Relaxed structures: Ba3SrTa2O9

In Ba3SrTa2O9, one Ta atom in 4 was replaced by Ge, Re or Ir. All runs used one cell of 30 atoms, in which the atoms and the lattice relaxed.

Ge substituting for Ta in Ba3SrTa2O9 (P-3m1), 1 in 4, spin-polarized, relaxed in r2SCAN:
30
Lattice="5.9151 0 0 -2.9575 5.1226 0 0 0 15.057" pbc="T T T"
Ba 0 0 0.036
O 2.958 0.005 0.024
O 1.483 2.559 0.024
O 4.432 2.559 0.024
Ta 2.958 1.708 1.269
O 1.576 0.91 2.309
O 4.339 0.91 2.309
O 2.958 3.303 2.309
Ba 0 3.415 2.462
Sr 0 0 3.836
Ba 2.958 1.708 5.13
O 0 1.896 5.276
O -1.316 4.175 5.276
O 1.316 4.175 5.276
Ge 0 3.415 6.333
Ba 0 0 7.489
O -1.438 2.585 7.471
O 1.438 2.585 7.471
O 0 5.075 7.471
Ta 2.958 1.708 8.688
O 1.581 0.913 9.727
O 4.334 0.913 9.727
O 2.958 3.297 9.727
Ba 0 3.415 9.785
Sr 0 0 11.275
Ba 2.958 1.708 12.74
O 0 1.814 12.812
O -1.386 4.216 12.812
O 1.386 4.216 12.812
Ta 0 3.415 13.839

Ge substituting for Ta in Ba3SrTa2O9 (P-3m1), 1 in 4, spin-polarized, relaxed in PBEsol:
30
Lattice="5.8727 0 0 -2.9363 5.0859 0 0 0 15.0749" pbc="T T T"
Ba 0 0 0.041
O 2.936 0.006 0.031
O 1.473 2.54 0.031
O 4.4 2.54 0.031
Ta 2.936 1.695 1.281
O 1.55 0.895 2.308
O 4.323 0.895 2.308
O 2.936 3.296 2.308
Ba 0 3.391 2.434
Sr 0 0 3.844
Ba 2.936 1.695 5.168
O 0 1.862 5.282
O -1.324 4.155 5.282
O 1.324 4.155 5.282
Ge 0 3.391 6.322
Ba 0 0 7.488
O -1.434 2.563 7.475
O 1.434 2.563 7.475
O 0 5.047 7.475
Ta 2.936 1.695 8.694
O 1.554 0.897 9.725
O 4.319 0.897 9.725
O 2.936 3.292 9.725
Ba 0 3.391 9.736
Sr 0 0 11.289
Ba 2.936 1.695 12.821
O 0 1.782 12.845
O -1.393 4.195 12.845
O 1.393 4.195 12.845
Ta 0 3.391 13.859

Re substituting for Ta in Ba3SrTa2O9 (P-3m1), 1 in 4, spin-polarized, relaxed in r2SCAN:
30
Lattice="5.9502 0 0 -2.9751 5.1531 0 0 0 15.047" pbc="T T T"
Ba 0 0 0.018
O 2.975 0.002 0.015
O 1.489 2.575 0.015
O 4.461 2.575 0.015
Ta 2.975 1.718 1.257
O 1.59 0.918 2.29
O 4.36 0.918 2.29
O 2.975 3.317 2.29
Ba 0 3.435 2.401
Sr 0 0 3.8
Ba 2.975 1.718 5.147
O 0 1.865 5.271
O -1.36 4.221 5.271
O 1.36 4.221 5.271
Re 0 3.435 6.324
Ba 0 0 7.505
O 2.975 0.001 7.482
O 1.488 2.576 7.482
O 4.462 2.576 7.482
Ta 2.975 1.718 8.722
O 1.589 0.917 9.751
O 4.361 0.917 9.751
O 2.975 3.319 9.751
Ba 0 3.435 9.83
Sr 0 0 11.275
Ba 2.975 1.718 12.71
O 0 1.834 12.792
O -1.387 4.236 12.792
O 1.387 4.236 12.792
Ta 0 3.435 13.819

Re substituting for Ta in Ba3SrTa2O9 (P-3m1), 1 in 4, spin-polarized, relaxed in PBEsol:
30
Lattice="5.8991 0 0 -2.9495 5.1087 0 0 0 15.0976" pbc="T T T"
Ba 0 0 0.022
O 2.95 0.002 0.02
O 1.477 2.553 0.02
O 4.423 2.553 0.02
Ta 2.95 1.703 1.272
O 1.559 0.9 2.29
O 4.34 0.9 2.29
O 2.95 3.309 2.29
Ba 0 3.406 2.35
Sr 0 0 3.818
Ba 2.95 1.703 5.211
O 0 1.837 5.299
O -1.359 4.19 5.299
O 1.359 4.19 5.299
Re 0 3.406 6.346
Ba 0 0 7.53
O -1.471 2.557 7.5
O 1.471 2.557 7.5
O 0 5.104 7.5
Ta 2.95 1.703 8.746
O 1.556 0.898 9.76
O 4.343 0.898 9.76
O 2.95 3.312 9.76
Ba 0 3.406 9.791
Sr 0 0 11.311
Ba 2.95 1.703 12.831
O 0 1.796 12.856
O -1.394 4.211 12.856
O 1.394 4.211 12.856
Ta 0 3.406 13.865

Ir substituting for Ta in Ba3SrTa2O9 (P-3m1), 1 in 4, spin-polarized, relaxed in r2SCAN:
30
Lattice="5.9481 0 0 -2.974 5.1512 0 0 0 15.028" pbc="T T T"
Ba 0 0 0.026
O 2.974 0.004 0.022
O 1.491 2.574 0.022
O 4.458 2.574 0.022
Ta 2.974 1.717 1.264
O 1.59 0.918 2.3
O 4.359 0.918 2.3
O 2.974 3.316 2.3
Ba 0 3.434 2.423
Sr 0 0 3.802
Ba 2.974 1.717 5.136
O 0 1.865 5.254
O -1.359 4.219 5.254
O 1.359 4.219 5.254
Ir 0 3.434 6.332
Ba 0 0 7.477
O 2.974 0.01 7.463
O 1.496 2.571 7.463
O 4.453 2.571 7.463
Ta 2.974 1.717 8.707
O 1.589 0.917 9.73
O 4.359 0.917 9.73
O 2.974 3.317 9.73
Ba 0 3.434 9.764
Sr 0 0 11.262
Ba 2.974 1.717 12.707
O 0 1.831 12.784
O -1.389 4.236 12.784
O 1.389 4.236 12.784
Ta 0 3.434 13.807

Ir substituting for Ta in Ba3SrTa2O9 (P-3m1), 1 in 4, spin-polarized, relaxed in PBEsol:
30
Lattice="5.894 0 0 -2.947 5.1043 0 0 0 15.062" pbc="T T T"
Ba 0 0 0.033
O 2.947 0.004 0.027
O 1.477 2.55 0.027
O 4.417 2.55 0.027
Ta 2.947 1.701 1.276
O 1.559 0.9 2.3
O 4.335 0.9 2.3
O 2.947 3.305 2.3
Ba 0 3.403 2.402
Sr 0 0 3.817
Ba 2.947 1.701 5.167
O 0 1.841 5.258
O -1.353 4.184 5.258
O 1.353 4.184 5.258
Ir 0 3.403 6.342
Ba 0 0 7.49
O 2.947 0 7.478
O -1.473 2.552 7.478
O 1.473 2.552 7.478
Ta 2.947 1.701 8.718
O 1.557 0.899 9.733
O 4.337 0.899 9.733
O 2.947 3.306 9.733
Ba 0 3.403 9.751
Sr 0 0 11.287
Ba 2.947 1.701 12.807
O 0 1.794 12.829
O -1.393 4.207 12.829
O 1.393 4.207 12.829
Ta 0 3.403 13.842
